Monoclinic ZnCrMnO4 from first principles

The starting structure is that of ZnFeGaO4 (Imma), with Ga replaced by Cr, and Fe replaced by Mn.

Method
VASP relaxed the atoms and the lattice in PBE+U, with PBE PAW potentials (O, Cr_pv, Mn_pv, Zn), a 520 eV cutoff, Gaussian smearing of 0.05 eV, U = 3.7 eV on Cr d, U = 3.9 eV on Mn d and 5×5×5 k-points along the computed cell's own vectors. r2SCAN was run once at that geometry, with no U, from the same starting spins. Its potential for Cr has the 3p shell in the core. The spins are collinear and spin–orbit coupling is left out, so no moment has an orbital part. An atom's moment is the part within a sphere round it, so the atoms' moments needn't add up to the cell's. In a test, such moments on V to Ni lay typically 0.2 to 0.4 μB from measured ordered moments. In a test, a search of spin orders like the one below ended with antiparallel spins for three in four known antiferromagnets, and with parallel ones for seven in eight ferromagnets.

Computing times, on virtual CPUs of a shared Intel Xeon server
Method | k-points | Work | Runs | Total CPU time
PBE+U (VASP) | 5×5×5 | 1 cell of 14 atoms, relaxed | 15 | 11 h
r2SCAN (VASP) | 5×5×5 | 1 cell of 14 atoms, fixed geometry | 1 | 65 min
A total includes any relaxation, mostly from another method's geometry, and further runs for band edges, spin states, other properties or references, whose cells and meshes can differ.

The PBE+U formation energy is against the pure elements, each relaxed by the same method but with no U on Cr or Mn. It includes the fitted corrections of Wang et al. (2021) that the Materials Project uses: −0.687 eV for each O, −1.999 eV for each Cr and −1.668 eV for each Mn. In a test on known compounds, such values lay typically 0.05 eV per atom from measured enthalpies, and over 0.18 in one case of ten. It doesn't show whether the crystal is stable against other compounds.

Results
Property | Method and value
Net spin moment of the 14-atom cell | PBE+U gives 0.00 μB, r2SCAN gives 0.00 μB
Formation energy | PBE+U gives −2.117 eV/atom
Volume | PBE+U gives 11.03 Å³ per atom

In PBE+U the state given has antiparallel spins that cancel, and a gap at the computed k-points. Its spins started with sizes of 4 μB on Cr and 5 μB on Mn. The crystal was first relaxed from a start with parallel spins, and two other patterns of signs were then tried at that geometry. The lower lay 13 meV per atom of Cr or Mn below the first state, so it was relaxed in its turn and is the one given. The first had parallel spins, with a net moment of 14.00 μB for this cell. An order that wasn't tried may lie lower. The relaxation kept the symmetry of the atoms and their starting spins. Any distortions of under 0.02 Å were then averaged out. The crystal started in the space group Imma and ended in C2/c. That change may belong to this one state at 0 K, and need not be seen in a sample.

Structure
The crystal is monoclinic (C2/c). Its 14-atom cell in JSON:
{"lattice_angstrom": [[-2.9189, 2.9475, 4.2229], [2.9189, -2.9475, 4.2229], [3.1002, 3.1309, -4.2229]], "species": ["O", "O", "O", "O", "O", "O", "O", "O", "Cr", "Cr", "Mn", "Mn", "Zn", "Zn"], "fractional": [[0.2785, 0.7456, 0.0005], [0.2451, 0.278, 0.4995], [0.7215, 0.2544, 0.9995], [0.7549, 0.722, 0.5005], [0.2611, 0.7496, 0.5364], [0.7132, 0.7246, 0.9636], [0.7389, 0.2504, 0.4636], [0.2868, 0.2754, 0.0364], [0.5, 0.5, 0.5], [0.5, 0.0, 0.0], [0.5, 0.5, 0.0], [0.0, 0.5, 0.5], [0.1227, 0.8727, 0.25], [0.8773, 0.1273, 0.75]]}

Spin moments in μB, in the same order of atoms:
PBE+U: −0.05 0.05 −0.05 0.05 0.02 −0.02 0.02 −0.02 2.92 −2.92 3.86 −3.86 0.00 0.00
r2SCAN: −0.06 0.06 −0.06 0.06 0.00 0.00 0.00 0.00 2.84 −2.84 3.74 −3.74 0.00 0.00